Relaxed structures: LaIr2As2

In LaIr2As2, one As atom in 12 (5-fold site) was replaced by Ga, Ge or Sb. All runs used one cell of 30 atoms, in which the atoms and the lattice relaxed.

LaIr2As2 (Cmme), relaxed in PBE (VASP):
{"group": "Cmme", "cell": {"a": 6.123, "b": 6.131, "c": 10.117}, "sites": [["As", "4a", 0.25, 0, 0], ["As", "4g", 0, 0.25, 0.6383], ["Ir", "4b", 0.25, 0, 0.5], ["Ir", "4g", 0, 0.25, 0.8817], ["La", "4g", 0, 0.25, 0.2463]]}

Ga substituting for As (5-fold site) in LaIr2As2 (Cmme), 1 in 12, relaxed in PBE (VASP):
{"group": "Cmm2", "cell": {"a": 6.15, "b": 18.479, "c": 10.055}, "sites": [["As", "2b", 0, 0.5, 0.3657], ["As", "4c", 0.25, 0.25, 0.0001], ["As", "4e", 0, 0.1666, 0.3636], ["As", "4e", 0, 0.3322, 0.6381], ["As", "8f", 0.2495, 0.4167, 0.0006], ["Ga", "2a", 0, 0, 0.6312], ["Ir", "2a", 0, 0, 0.8839], ["Ir", "2b", 0, 0.5, 0.1197], ["Ir", "4c", 0.25, 0.25, 0.5005], ["Ir", "4e", 0, 0.1664, 0.1185], ["Ir", "4e", 0, 0.3337, 0.8827], ["Ir", "8f", 0.2447, 0.4142, 0.4967], ["La", "2a", 0, 0, 0.2478], ["La", "2b", 0, 0.5, 0.7572], ["La", "4e", 0, 0.1661, 0.7559], ["La", "4e", 0, 0.3326, 0.2432]]}

Ge substituting for As (5-fold site) in LaIr2As2 (Cmme), 1 in 12, relaxed in PBE (VASP):
{"group": "Cmm2", "cell": {"a": 6.134, "b": 18.43, "c": 10.086}, "sites": [["As", "2b", 0, 0.5, 0.3631], ["As", "4c", 0.25, 0.25, 0.0005], ["As", "4e", 0, 0.1665, 0.363], ["As", "4e", 0, 0.3329, 0.6384], ["As", "8f", 0.2499, 0.0832, 0.9999], ["Ge", "2a", 0, 0, 0.6342], ["Ir", "2a", 0, 0, 0.8809], ["Ir", "2b", 0, 0.5, 0.1184], ["Ir", "4c", 0.25, 0.25, 0.5002], ["Ir", "4e", 0, 0.1664, 0.1187], ["Ir", "4e", 0, 0.3334, 0.8826], ["Ir", "8f", 0.2476, 0.4159, 0.4992], ["La", "2a", 0, 0, 0.247], ["La", "2b", 0, 0.5, 0.7555], ["La", "4e", 0, 0.1665, 0.7546], ["La", "4e", 0, 0.3329, 0.2444]]}

Sb substituting for As (5-fold site) in LaIr2As2 (Cmme), 1 in 12, relaxed in PBE (VASP):
{"group": "Cmm2", "cell": {"a": 6.101, "b": 19.134, "c": 9.955}, "sites": [["As", "2a", 0, 0, 0.6233], ["As", "4c", 0.25, 0.25, 0], ["As", "4e", 0, 0.1714, 0.3581], ["As", "4e", 0, 0.3298, 0.6384], ["As", "8f", 0.2498, 0.0823, 0.998], ["Ir", "2a", 0, 0, 0.8786], ["Ir", "2b", 0, 0.5, 0.1167], ["Ir", "4c", 0.25, 0.25, 0.4976], ["Ir", "4e", 0, 0.1658, 0.1126], ["Ir", "4e", 0, 0.3336, 0.8854], ["Ir", "8f", 0.2372, 0.096, 0.5057], ["La", "2a", 0, 0, 0.2432], ["La", "2b", 0, 0.5, 0.7496], ["La", "4e", 0, 0.1673, 0.7606], ["La", "4e", 0, 0.3332, 0.2423], ["Sb", "2b", 0, 0.5, 0.3837]]}
